Relaxed structures: BaNiO3

Biaxial strain was applied to BaNiO3 in the (0001) plane. Positive strain is tensile. The atoms and the rest of the lattice relaxed, so that the only stress is the imposed one.

BaNiO3 (P63mc), relaxed in PBEsol (Quantum ESPRESSO):
{"group": "P6_3mc", "cell": {"a": 5.607, "c": 4.79}, "sites": [["Ba", "2b", "1/3", "2/3", 0.0124], ["Ni", "2a", 0, 0, 0.2362], ["O", "6c", 0.148, 0.2959, 0.4859]]}

BaNiO3 (P63mc), relaxed in BEEF-vdW (VASP):
{"group": "P6_3mc", "cell": {"a": 5.721, "c": 4.892}, "sites": [["Ba", "2b", "1/3", "2/3", 0.0169], ["Ni", "2a", 0, 0, 0.2354], ["O", "6c", 0.1478, 0.2957, 0.4846]]}

BaNiO3 (P63mc), +0.75% biaxial strain in the (0001) plane, relaxed in PBEsol (Quantum ESPRESSO):
{"group": "P6_3mc", "cell": {"a": 5.649, "c": 4.78}, "sites": [["Ba", "2b", "1/3", "2/3", 0.0142], ["Ni", "2a", 0, 0, 0.2358], ["O", "6c", 0.1472, 0.2944, 0.4854]]}

BaNiO3 (P63mc), +0.75% biaxial strain in the (0001) plane, relaxed in BEEF-vdW (VASP):
{"group": "P6_3mc", "cell": {"a": 5.762, "c": 4.887}, "sites": [["Ba", "2b", "1/3", "2/3", 0.0219], ["Ni", "2a", 0, 0, 0.2342], ["O", "6c", 0.1471, 0.2941, 0.4834]]}

BaNiO3 (P63mc), +1.5% biaxial strain in the (0001) plane, relaxed in PBEsol (Quantum ESPRESSO):
{"group": "P6_3mc", "cell": {"a": 5.692, "c": 4.772}, "sites": [["Ba", "2b", "1/3", "2/3", 0.0178], ["Ni", "2a", 0, 0, 0.2349], ["O", "6c", 0.1464, 0.2928, 0.4845]]}

BaNiO3 (P63mc), +1.5% biaxial strain in the (0001) plane, relaxed in BEEF-vdW (VASP):
{"group": "P6_3mc", "cell": {"a": 5.805, "c": 4.882}, "sites": [["Ba", "2b", "1/3", "2/3", 0.0274], ["Ni", "2a", 0, 0, 0.2329], ["O", "6c", 0.1463, 0.2925, 0.4819]]}

BaNiO3 (P63mc), +2.25% biaxial strain in the (0001) plane, relaxed in PBEsol (Quantum ESPRESSO):
{"group": "P6_3mc", "cell": {"a": 5.734, "c": 4.769}, "sites": [["Ba", "2b", "1/3", "2/3", 0.0261], ["Ni", "2a", 0, 0, 0.2329], ["O", "6c", 0.1455, 0.2911, 0.4824]]}

BaNiO3 (P63mc), +2.25% biaxial strain in the (0001) plane, relaxed in BEEF-vdW (VASP):
{"group": "P6_3mc", "cell": {"a": 5.848, "c": 4.876}, "sites": [["Ba", "2b", "1/3", "2/3", 0.0315], ["Ni", "2a", 0, 0, 0.232], ["O", "6c", 0.1455, 0.291, 0.4809]]}

BaNiO3 (P63mc), +2.25% biaxial strain in the (0001) plane, other dimensions held, relaxed in PBEsol (Quantum ESPRESSO):
{"group": "P6_3mc", "cell": {"a": 5.734, "c": 4.789}, "sites": [["Ba", "2b", "1/3", "2/3", 0.0324], ["Ni", "2a", 0, 0, 0.2314], ["O", "6c", 0.1452, 0.2905, 0.4808]]}

BaNiO3 (P63mc), +2.25% biaxial strain in the (0001) plane, other dimensions held, relaxed in BEEF-vdW (VASP):
{"group": "P6_3mc", "cell": {"a": 5.848, "c": 4.883}, "sites": [["Ba", "2b", "1/3", "2/3", 0.0327], ["Ni", "2a", 0, 0, 0.2317], ["O", "6c", 0.1454, 0.2908, 0.4806]]}
